Relaxed structures: CuBiS2

Films of CuBiS2 with (100) faces were cut to different thicknesses. Each has the bulk's composition, and bare surfaces. Indices refer to the conventional cell of the ordered crystal (Fdd2). The in-plane lattice was held at the bulk's, and all atoms relaxed.

CuBiS2 (Fdd2), relaxed in PBEsol:
{"group": "Fdd2", "cell": {"a": 7.616, "b": 9.664, "c": 9.204}, "sites": [["Bi", "8a", 0, 0, 0.9877], ["Cu", "8a", 0, 0, 0.5366], ["S", "16b", 0.0079, 0.2833, 0.9253]]}

CuBiS2 (Fdd2), relaxed in r2SCAN:
{"group": "Fdd2", "cell": {"a": 7.574, "b": 9.606, "c": 9.821}, "sites": [["Bi", "8a", 0, 0, 0.0018], ["Cu", "8a", 0, 0, 0.4664], ["S", "16b", 0.0088, 0.2157, 0.5785]]}

The (100) surface of CuBiS2 (Fdd2), 3.8 Å film, relaxed in PBEsol:
8
Lattice="6.673 -0.0002 0 -0.325 6.665 0 0 0 15.0248" pbc="T T F"
S 4.436 3.88 6.601
Bi 2.879 6.064 6.619
S 1.209 2.057 6.767
Cu -0.122 3.827 7.205
Cu 0.04 0.494 7.82
S 1.046 5.39 8.258
S 4.599 0.547 8.423
Bi 3.042 2.732 8.405

The (100) surface of CuBiS2 (Fdd2), 3.8 Å film, relaxed in r2SCAN:
8
Lattice="6.8667 0.248 0 -0.0866 6.8706 0 0 0 15.0248" pbc="T T F"
Bi 3.186 6.33 6.597
S 4.712 4.166 6.732
S 1.329 2.177 6.876
Cu 0.008 3.984 7.247
Cu 0.051 0.549 7.777
S 1.286 5.613 8.149
S 4.755 0.73 8.293
Bi 3.229 2.895 8.428

The (100) surface of CuBiS2 (Fdd2), 5.7 Å film, relaxed in PBEsol:
12
Lattice="6.673 -0.0002 0 -0.325 6.665 0 0 0 16.9288" pbc="T T F"
S 4.426 4.105 6.467
Bi 3.239 6.328 6.61
S 1.113 1.84 6.659
Cu 6.248 3.288 7.459
S 4.931 0.98 8.33
Cu 0.567 0.595 8.464
Bi 2.804 2.944 8.464
S 0.739 4.973 8.599
Cu 2.98 6.401 9.47
S 1.783 1.201 10.269
Bi 6.163 3.543 10.319
S 3.884 4.62 10.462

The (100) surface of CuBiS2 (Fdd2), 5.7 Å film, relaxed in r2SCAN:
12
Lattice="6.8667 0.248 0 -0.0866 6.8706 0 0 0 16.9288" pbc="T T F"
S 4.634 4.332 6.427
Bi 3.706 6.645 6.48
S 1.171 2.03 6.774
Cu 6.55 3.856 7.397
S 5.101 1.025 8.247
Cu 0.579 0.608 8.464
Bi 2.946 3.094 8.464
S 0.775 5.145 8.682
Cu 3.533 6.73 9.532
S 1.971 1.268 10.154
Bi 6.457 4.025 10.448
S 4.101 4.839 10.502

The (100) surface of CuBiS2 (Fdd2), 7.6 Å film, relaxed in PBEsol:
16
Lattice="6.673 -0.0002 0 -0.325 6.665 0 0 0 18.8327" pbc="T T F"
S 4.371 3.926 6.414
Bi 2.957 6.234 6.405
S 1.155 1.856 6.939
Cu 6.465 3.668 6.976
S 1.154 5.19 7.875
Cu 0.174 0.464 8.434
S 4.551 0.673 8.355
Bi 2.974 2.979 8.385
Cu 3.511 0.464 10.399
Bi 6.311 2.979 10.448
S 1.215 0.673 10.478
S 4.491 5.19 10.958
S 4.492 1.856 11.894
Cu 3.128 3.668 11.857
S 1.035 3.927 12.419
Bi 6.294 6.234 12.427

The (100) surface of CuBiS2 (Fdd2), 7.6 Å film, relaxed in r2SCAN:
16
Lattice="6.8667 0.248 0 -0.0866 6.8706 0 0 0 18.8327" pbc="T T F"
Bi 3.276 6.506 6.437
S 4.659 4.225 6.521
S 1.28 2.002 7.004
Cu 6.792 4.062 7.002
S 1.365 5.421 7.751
S 4.699 0.846 8.323
Cu 0.211 0.487 8.409
Bi 3.141 3.144 8.374
Cu 3.644 0.611 10.424
S 1.266 0.722 10.51
Bi 6.574 3.268 10.459
S 4.798 5.545 11.082
S 4.713 2.126 11.829
Cu 3.359 3.938 11.831
S 1.226 4.101 12.311
Bi 6.71 6.63 12.396

The (100) surface of CuBiS2 (Fdd2), 9.5 Å film, relaxed in PBEsol:
20
Lattice="6.673 -0.0002 0 -0.325 6.665 0 0 0 20.7366" pbc="T T F"
Bi 4.225 0.18 6.232
S 3.857 4.205 6.322
S 1.896 1.033 6.708
Cu 5.475 3.185 7.472
S 0.486 4.493 8.231
S 5.299 1.083 8.409
Cu 0.837 0.09 8.481
Bi 2.748 3.061 8.452
S 4.056 4.926 10.291
Cu 3.81 0.497 10.368
S 1.549 0.959 10.445
Bi 6.318 3.13 10.368
S 4.323 2.013 12.328
Cu 3.223 4.173 12.255
Bi 6.097 6.227 12.284
S 0.965 4.037 12.505
Cu 6.413 2.291 13.265
S 4.114 5.276 14.028
S 0.838 0.725 14.415
Bi 3.473 0.896 14.505
